Crystal record: WRu5C6 (Amm2)

WRu5C6 was built from WMo5C6 (Amm2; itself made from MoC by substitution) by replacing Mo by Ta, then replacing Ta by Ru.

PBEsol: plane-wave DFT (VASP), gave the structure
SevenNet-l3i5: machine-learned potential, relaxed for itself
r2SCAN: meta-GGA DFT (VASP), relaxed for itself

Computing times, on virtual CPUs of a shared server
Method | k-points | One run
PBEsol (VASP) | 10×5×10 | 1.7 min on 6 CPUs
r2SCAN (VASP) | 10×5×10 | 3.5 min on 6 CPUs
SevenNet-l3i5 | n/a | 1.3 s on 1 CPU
One run is the wall time to compute the 12-atom cell from scratch, at fixed geometry with those k-points, plus any analysis of its bands, orbitals and charges, which differs between methods.

The density of states is a broadened average over interpolated bands, and can be 20% or more from the value at the Fermi level itself. The formation energy's elemental references include diamond-cubic C.

Property | Method and value
Formation energy (eV/atom) | PBEsol gives 0.414, SevenNet-l3i5 gives 0.511
Volume per atom (Å³) | PBEsol gives 9.73, SevenNet-l3i5 gives 10.09, r2SCAN gives 9.93
Density of states within 0.4 eV of E_F (states/eV per atom) | PBEsol gives 0.53, r2SCAN gives 0.51

It has no band gap in PBEsol, and the states at the Fermi level are mainly Ru d.

At 0 K, SevenNet-l3i5 finds it unstable, with imaginary vibration at the zone centre (down to 284i cm⁻¹). In PBEsol it is unstable against its elements.

The crystal is orthorhombic (Amm2). Its primitive cell in fractional coordinates:
a, b, c = 2.899, 5.429, 7.558 Å; α, β, γ = 90°, 101.06°, 90°
C 0.5567 0.7538 0.1133
C 0.5567 0.2462 0.1133
C 0.2205 0.7503 0.441
C 0.2205 0.2497 0.441
C 0.8893 0.7545 0.7786
C 0.8893 0.2455 0.7786
Ru 0.0004 0 0.0008
Ru 0.9987 0.5 0.9974
Ru 0.6674 0 0.3349
Ru 0.3341 0 0.6682
Ru 0.3337 0.5 0.6674
W 0.6661 0.5 0.3322